Relaxed structures: Mn6GaGe

In Mn6GaGe, every Ga atom was replaced by Al or Zn. Each began in the structure of Mn6GaGe, and the atoms and the lattice relaxed within its symmetry.

Mn6GaGe (P-6m2), spin-polarized, relaxed in r2SCAN:
{"group": "P-6m2", "cell": {"a": 5.46, "c": 4.41}, "sites": [["Ga", "1a", 0, 0, 0], ["Ge", "1d", "1/3", "2/3", 0.5], ["Mn", "3j", 0.0046, 0.5023, 0], ["Mn", "3k", 0.3301, 0.1651, 0.5]]}

Mn6GaGe (P-6m2), spin-polarized, relaxed in r2SCAN+rVV10:
{"group": "P-6m2", "cell": {"a": 5.41, "c": 4.377}, "sites": [["Ga", "1a", 0, 0, 0], ["Ge", "1d", "1/3", "2/3", 0.5], ["Mn", "3j", 0.0045, 0.5022, 0], ["Mn", "3k", 0.3302, 0.1651, 0.5]]}

Mn6GaGe (P-6m2), spin-polarized, relaxed in HSE06:
{"group": "P-6m2", "cell": {"a": 5.745, "c": 4.639}, "sites": [["Ga", "1a", 0, 0, 0], ["Ge", "1d", "1/3", "2/3", 0.5], ["Mn", "3j", 0.0032, 0.5016, 0], ["Mn", "3k", 0.3304, 0.1652, 0.5]]}

Mn6AlGe (P-6m2), spin-polarized, not the ground state, relaxed in PBEsol:
{"group": "P-6m2", "cell": {"a": 5.084, "c": 4.1}, "sites": [["Al", "1a", 0, 0, 0], ["Ge", "1d", "1/3", "2/3", 0.5], ["Mn", "3j", 0.5073, 0.0147, 0], ["Mn", "3k", 0.3449, 0.1724, 0.5]]}

Mn6AlGe (P-6m2), spin-polarized, not the ground state, relaxed in r2SCAN+rVV10:
{"group": "P-6m2", "cell": {"a": 5.414, "c": 4.362}, "sites": [["Al", "1a", 0, 0, 0], ["Ge", "1d", "1/3", "2/3", 0.5], ["Mn", "3j", 0.0041, 0.502, 0], ["Mn", "3k", 0.3303, 0.1652, 0.5]]}

Mn6AlGe (P-6m2), spin-polarized, not the ground state, relaxed in HSE06:
{"group": "P-6m2", "cell": {"a": 5.758, "c": 4.632}, "sites": [["Al", "1a", 0, 0, 0], ["Ge", "1d", "1/3", "2/3", 0.5], ["Mn", "3j", 0.0003, 0.5002, 0], ["Mn", "3k", 0.3293, 0.1646, 0.5]]}

Mn6ZnGe (P-6m2), spin-polarized, relaxed in r2SCAN+rVV10:
{"group": "P-6m2", "cell": {"a": 5.447, "c": 4.43}, "sites": [["Ge", "1d", "1/3", "2/3", 0.5], ["Mn", "3j", 0.0048, 0.5024, 0], ["Mn", "3k", 0.3306, 0.1653, 0.5], ["Zn", "1a", 0, 0, 0]]}

Mn6ZnGe (P-6m2), spin-polarized, relaxed in HSE06:
{"group": "P-6m2", "cell": {"a": 5.753, "c": 4.653}, "sites": [["Ge", "1d", "1/3", "2/3", 0.5], ["Mn", "3j", 0.0043, 0.5021, 0], ["Mn", "3k", 0.3318, 0.1659, 0.5], ["Zn", "1a", 0, 0, 0]]}
